Monoclinic Sb4P3Cl3 from first principles

Sb4P3Cl3 was derived from Bi4P3Cl3 (Cm; itself made from Bi2Se3 by substitution) by replacing Bi by Sb.

PBE: plane-wave DFT (VASP), gave the structure
MACE-MPA-0: machine-learned potential, relaxed for itself

Computing times, on virtual CPUs of a shared server
Method | k-points | One run
PBE (VASP) | 9×4×9 | 3.4 min on 4 CPUs
SCAN (VASP) | 9×4×9 | 3.5 min on 16 CPUs
MACE-MPA-0 | n/a | 1.6 s on 1 CPU
One run is the wall time to compute the 10-atom cell from scratch, at fixed geometry with those k-points, plus any analysis of its bands, orbitals and charges, which differs between methods.

A machine-learned potential finds that this structure, once disturbed, distorts and gains at least 40 meV per atom. The density of states is a broadened average over interpolated bands, and can be 20% or more from the value at the Fermi level itself. The formation energy's elemental references include orthorhombic P.

The crystal is monoclinic (Cm). Its primitive cell in POSCAR format:
Sb4P3Cl3
1.0
0 3.7511 0
1.462 0 9.0781
9.1245 -1.8756 2.5408
P Cl Sb
3 3 4
Direct
0.9698 0.8899 0.9397
0.3118 0.1771 0.6236
0.1879 0.3609 0.3758
0.4862 0.5147 0.9724
0.7887 0.5445 0.5773
0.7334 0.9634 0.4668
0.6301 0.243 0.2602
0.8826 0.2606 0.7652
0.1142 0.7244 0.2284
0.3953 0.8214 0.7907

At 0 K, MACE-MPA-0 finds it unstable, with imaginary vibration in a supercell of 40 atoms (down to 88i cm⁻¹).

Property | Method and value
Formation energy (eV/atom) | PBE gives −0.180, MACE-MPA-0 gives −0.259
Volume per atom (Å³) | PBE gives 29.68, MACE-MPA-0 gives 31.99
Bulk modulus (GPa) | MACE-MPA-0 gives 9
Density of states at E_F (states/eV per atom) | PBE gives 0.42

It has no band gap in PBE, and the states at the Fermi level are mainly Sb p. Local-orbital PBEsol in the program SIESTA has no result, as it relaxes the crystal to another structure. Local-orbital LDA in the program CP2K has no result, as it relaxes the crystal to another structure.